Relaxed structures: Nb3Te

In Nb3Te, every Nb atom was replaced by Ta or W. Each began in the structure of Nb3Te, and the atoms and the lattice relaxed within its symmetry.

Nb3Te (Pm-3n), relaxed in r2SCAN-L (VASP):
{"group": "Pm-3n", "cell": {"a": 5.28}, "sites": [["Nb", "6c", 0, 0.5, 0.25], ["Te", "2a", 0, 0, 0]]}

Ta3Te (Pm-3n), relaxed in LDA (VASP):
{"group": "Pm-3n", "cell": {"a": 5.215}, "sites": [["Ta", "6c", 0, 0.5, 0.25], ["Te", "2a", 0, 0, 0]]}

Ta3Te (Pm-3n), relaxed in r2SCAN+SOC (our DFT code):
{"group": "Pm-3n", "cell": {"a": 5.271}, "sites": [["Ta", "6c", 0, 0.5, 0.25], ["Te", "2a", 0, 0, 0]]}

Ta3Te (Pm-3n), relaxed in r2SCAN-L (VASP):
{"group": "Pm-3n", "cell": {"a": 5.29}, "sites": [["Ta", "6c", 0, 0.5, 0.25], ["Te", "2a", 0, 0, 0]]}

W3Te (Pm-3n), unstable to distortion according to a learned potential, relaxed in LDA (VASP):
{"group": "Pm-3n", "cell": {"a": 5.098}, "sites": [["Te", "2a", 0, 0, 0], ["W", "6c", 0, 0.5, 0.25]]}

W3Te (Pm-3n), unstable to distortion according to a learned potential, relaxed in r2SCAN+SOC (our DFT code):
{"group": "Pm-3n", "cell": {"a": 5.133}, "sites": [["Te", "2a", 0, 0, 0], ["W", "6c", 0, 0.5, 0.25]]}

W3Te (Pm-3n), unstable to distortion according to a learned potential, relaxed in r2SCAN-L (VASP):
{"group": "Pm-3n", "cell": {"a": 5.157}, "sites": [["Te", "2a", 0, 0, 0], ["W", "6c", 0, 0.5, 0.25]]}

W3Te (Pm-3n), held on the lattice of Nb3Te, relaxed in LDA (VASP):
{"group": "Pm-3n", "cell": {"a": 5.196}, "sites": [["Te", "2a", 0, 0, 0], ["W", "6c", 0, 0.5, 0.25]]}

W3Te (Pm-3n), held on the lattice of Nb3Te, relaxed in r2SCAN+SOC (our DFT code):
{"group": "Pm-3n", "cell": {"a": 5.27}, "sites": [["Te", "2a", 0, 0, 0], ["W", "6c", 0, 0.5, 0.25]]}

W3Te (Pm-3n), held on the lattice of Nb3Te, relaxed in r2SCAN-L (VASP):
{"group": "Pm-3n", "cell": {"a": 5.28}, "sites": [["Te", "2a", 0, 0, 0], ["W", "6c", 0, 0.5, 0.25]]}
